Crystal record: CsRbSr2Cl6 (Cmmm)

CsRbSr2Cl6 was modelled from CsSrCl3 (P4/mbm) by replacing 50% of the Cs by Rb in an ordered pattern.

How was it computed?
HSE06: hybrid DFT (VASP), gave the structure
r2SCAN: meta-GGA DFT (VASP), relaxed for itself
PET-OMat-S+D3(BJ): machine-learned potential, relaxed for itself

Computing times, on virtual CPUs of a shared Intel Xeon server
Method | k-points | One run
HSE06 (VASP) | 2×2×2 | 5.4 min on 2 CPUs
r2SCAN (VASP) | 3×3×4 | 3.8 min on 1 CPU
TPSS (VASP) | 3×3×4 | 2.7 min on 4 CPUs
mBEEF (VASP) | 3×3×4 | 3.1 min on 2 CPUs
HSEsol (VASP) | 2×2×3 | 2.2 min on 16 CPUs
PET-OMat-S+D3(BJ) | n/a | under 1 s on 1 CPU
One run is the wall time to compute the 10-atom cell from scratch, at fixed geometry with those k-points, plus any analysis of its bands, orbitals and charges, which differs between methods. Semilocal runs correct the energies, forces and stresses of HSE06 (VASP) and HSEsol (VASP) for a coarse k-mesh, and a single run's time leaves them out.

A machine-learned potential finds that this structure, once disturbed, distorts and gains at least 9 meV per atom. The HSE06 k-mesh is coarse, which can put its gap about 0.1 eV off.

Where are the atoms?
The crystal is orthorhombic, Cmmm (No. 65), with a = 11.077 Å, b = 11.093 Å, c = 5.747 Å. Its sites are Cl 4f (1/4, 1/4, 1/2), 4g (0.3214, 0, 0), 4i (0, 0.1838, 0); Sr 4e (1/4, 1/4, 0); Rb 2c (0, 1/2, 1/2); Cs 2d (0, 0, 1/2).

What does the calculation predict?
Property | Method and value
Band gap (eV) | HSE06 gives 6.37, r2SCAN gives 5.79
Formation energy (eV/atom) | HSE06 gives −2.423, r2SCAN gives −2.594, PET-OMat-S+D3(BJ) gives −2.577
Volume per atom (Å³) | HSE06 gives 35.31, r2SCAN gives 34.78, PET-OMat-S+D3(BJ) gives 34.43
Bulk modulus (GPa) | HSE06 gives 21, r2SCAN gives 23, PET-OMat-S+D3(BJ) gives 22
Harmonic-mean electron mass (m_e) | r2SCAN gives 0.434
Shear modulus (GPa) | HSE06 gives 10, r2SCAN gives 10, PET-OMat-S+D3(BJ) gives 9

In HSE06 the valence edge is mainly Cl p.

What is known of its stability?
At 0 K, PBEsol in the program GPAW finds it unstable, with imaginary vibration at the zone centre (down to 29i cm⁻¹), though local-orbital PBEsol+D3(BJ) in the program SIESTA finds no imaginary vibration at the zone centre.